Relaxed structures: In3Ga5Se4S4

Sheets with different numbers of (100) layers were taken from layered In3Ga5Se4S4, stacked as in the bulk. Indices refer to the conventional cell of the ordered crystal (Pm). Each sheet stands free in vacuum, and its atoms and in-plane lattice relaxed.

In3Ga5Se4S4 (Pm), relaxed in rVV10:
{"group": "Pm", "cell": {"a": 8.37, "b": 3.839, "c": 13.37, "beta": 104.84}, "sites": [["Ga", "1a", 0.1507, 0, 0.0207], ["Ga", "1a", 0.8441, 0, 0.977], ["Ga", "1b", 0.1506, 0.5, 0.7804], ["Ga", "1b", 0.8249, 0.5, 0.2178], ["Ga", "1b", 0.8415, 0.5, 0.7271], ["In", "1a", 0.1813, 0, 0.5299], ["In", "1a", 0.8345, 0, 0.4733], ["In", "1b", 0.1542, 0.5, 0.2738], ["S", "1a", 0.7083, 0, 0.6309], ["S", "1a", 0.7094, 0, 0.1146], ["S", "1b", 0.2735, 0.5, 0.9609], ["S", "1b", 0.3268, 0.5, 0.4645], ["Se", "1a", 0.3121, 0, 0.7343], ["Se", "1a", 0.3175, 0, 0.2031], ["Se", "1b", 0.6657, 0.5, 0.3524], ["Se", "1b", 0.697, 0.5, 0.8712]]}

A sheet of In3Ga5Se4S4 (Pm), 1 layer, relaxed in r2SCAN+D3(BJ):
16
Lattice="13.0604 0 0 0 3.757 0 0 0 18.3475" pbc="T T F"
S 5.387 1.878 6.542
Se 2.007 0 6.587
Se 8.918 0 6.677
S 11.979 1.878 6.97
In 6.521 0 7.738
Ga 13.038 0 7.923
In 3.255 1.878 7.909
Ga 9.872 1.878 7.942
Ga 0.037 0 10.36
Ga 9.822 1.878 10.392
In 6.503 0 10.5
Ga 3.227 1.878 10.533
S 2.118 0 11.444
S 8.853 0 11.459
Se 12.015 1.878 11.521
Se 5.286 1.878 11.864

A sheet of In3Ga5Se4S4 (Pm), 1 layer, relaxed in rVV10:
16
Lattice="13.3138 0 0 0 3.8313 0 0 0 18.3475" pbc="T T F"
Se 2.045 0 6.536
S 5.494 1.916 6.505
Se 9.091 0 6.625
S 12.21 1.916 6.933
In 6.651 0 7.713
Ga 13.289 0 7.906
In 3.317 1.916 7.882
Ga 10.063 1.916 7.921
Ga 0.036 0 10.385
Ga 10.011 1.916 10.414
In 6.633 0 10.522
Ga 3.288 1.916 10.551
S 2.159 0 11.483
S 9.023 0 11.499
Se 12.247 1.916 11.577
Se 5.391 1.916 11.91

A sheet of In3Ga5Se4S4 (Pm), 2 layers, relaxed in r2SCAN+D3(BJ):
32
Lattice="13.0705 0 0 0 3.7573 0 0 0 26.4302" pbc="T T F"
S 5.379 1.879 6.508
Se 1.994 0 6.552
Se 8.93 0 6.652
S 11.981 1.879 6.959
In 6.525 0 7.692
Ga 13.045 0 7.905
In 3.242 1.879 7.873
Ga 9.873 1.879 7.928
Ga 0.038 0 10.341
In 6.522 0 10.449
Ga 9.828 1.879 10.38
Ga 3.211 1.879 10.496
S 2.114 0 11.426
S 8.857 0 11.447
Se 12.025 1.879 11.501
Se 5.29 1.879 11.785
Se 4.1 0 14.738
S 7.489 1.879 14.654
Se 11.025 0 14.78
S 1.017 1.879 15.065
In 8.632 0 15.838
Ga 2.056 0 16.042
In 5.365 1.879 16.038
Ga 11.982 1.879 16.041
Ga 2.12 0 18.477
Ga 11.927 1.879 18.492
In 8.6 0 18.602
Ga 5.328 1.879 18.657
S 4.208 0 19.554
S 10.954 0 19.555
Se 1.041 1.879 19.64
Se 7.392 1.879 19.977

A sheet of In3Ga5Se4S4 (Pm), 2 layers, relaxed in rVV10:
32
Lattice="13.3388 0 0 0 3.8362 0 0 0 26.4302" pbc="T T F"
Se 2.033 0 6.522
S 5.491 1.918 6.492
Se 9.119 0 6.623
S 12.226 1.918 6.948
In 6.665 0 7.682
Ga 13.312 0 7.91
In 3.306 1.918 7.864
Ga 10.077 1.918 7.931
Ga 0.039 0 10.391
Ga 10.032 1.918 10.43
In 6.667 0 10.484
Ga 3.276 1.918 10.535
S 2.159 0 11.49
S 9.038 0 11.514
Se 12.276 1.918 11.582
Se 5.406 1.918 11.842
S 7.642 1.918 14.594
Se 4.182 0 14.674
Se 11.251 0 14.702
S 1.036 1.918 15.002
In 8.812 0 15.787
Ga 2.092 0 16.004
In 5.473 1.918 15.997
Ga 12.227 1.918 15.995
Ga 2.158 0 18.484
Ga 12.169 1.918 18.491
In 8.779 0 18.6
Ga 5.434 1.918 18.661
S 4.291 0 19.574
S 11.175 0 19.569
Se 1.058 1.918 19.674
Se 7.548 1.918 20.002
